TaTi2W2Mo (Amm2)

TaTi2W2Mo was modelled from TaNb2W2Mo (Amm2; itself made from NbWMo by substitution) by replacing Nb by Ti.

We optimised the atoms and lattice with plane-wave r2SCAN, keeping the symmetry. For comparison we relaxed it with the hybrid HSE06.

Computing times, on virtual CPUs of a shared AMD EPYC server
Method | k-points | One run
r2SCAN | 11×8×8 | 1.7 min on 1 CPU
r2SCAN+SOC | 11×8×8 | 1.9 min on 8 CPUs
HSE06 | 9×7×7 | 67 s on 6 CPUs
One run is the wall time to compute the 6-atom cell from scratch, at fixed geometry with those k-points, plus any analysis of its bands, orbitals and charges, which differs between methods.

The plasma energy is the unscreened one, from the bands' slopes on the Fermi surface, which was sampled on a fine grid of its own, and not on the k-mesh. It is not the plasmon's energy, which is shifted by transitions between bands. Among metals that have been measured, Drude fits to optical data mostly come within 10% of such values for simple and noble metals. They are up to about 40% lower for transition metals and their compounds, and lower still for strongly correlated ones. The mean over directions is a root mean square. Spin-orbit coupling can matter with Ta and W: in tests on metals with 5d elements, it lowered the plasma energy by 5% typically and 17% at most. The resistivity is only the part that phonons cause in a perfect, ordered crystal, by the Boltzmann equation with harmonic phonons and no thermal expansion. In tests, half of 74 compounds measured 1.1 to 2 times r2SCAN's value, or 1.2 to 2.1 times PBEsol's, in part from their defects. A quarter measured more, carbides often several times as much, and a few about a third less than was computed. Spin-orbit coupling is left out, and can matter with Ta or W: in tests with Ta, W, Re, Ir and Pt, leaving it out put the resistivity 4 to 36% low. The mean over directions is the inverse of the mean conductivity, and is near a polycrystal's value. HSE06 tends to make a metal's bands too wide and its moments too large, so a GGA is often nearer to measurement.

Orthorhombic, Amm2 (No. 38), with a = 3.185 Å, b = 4.508 Å, c = 13.654 Å
Ti 2b (1/2, 0, 0.1619), 2a (0, 0, 0.6757)
Mo 2a (0, 0, 0.9970)
Ta 2b (1/2, 0, 0.4994)
W 2b (1/2, 0, 0.8370), 2a (0, 0, 0.3291)

Property | r2SCAN | HSE06
Formation energy (eV/atom) | −0.044 | −0.026
Volume per atom (Å³) | 16.33 | 16.30
Resistivity from phonons at 300 K (mean over directions), in μΩ cm | 23.7 | n/a
Drude plasma energy (mean over directions), in eV | 5.34 | n/a

It has no band gap in r2SCAN. It has none in HSE06 either.

At 0 K, r2SCAN finds no imaginary vibration in a supercell of 216 atoms.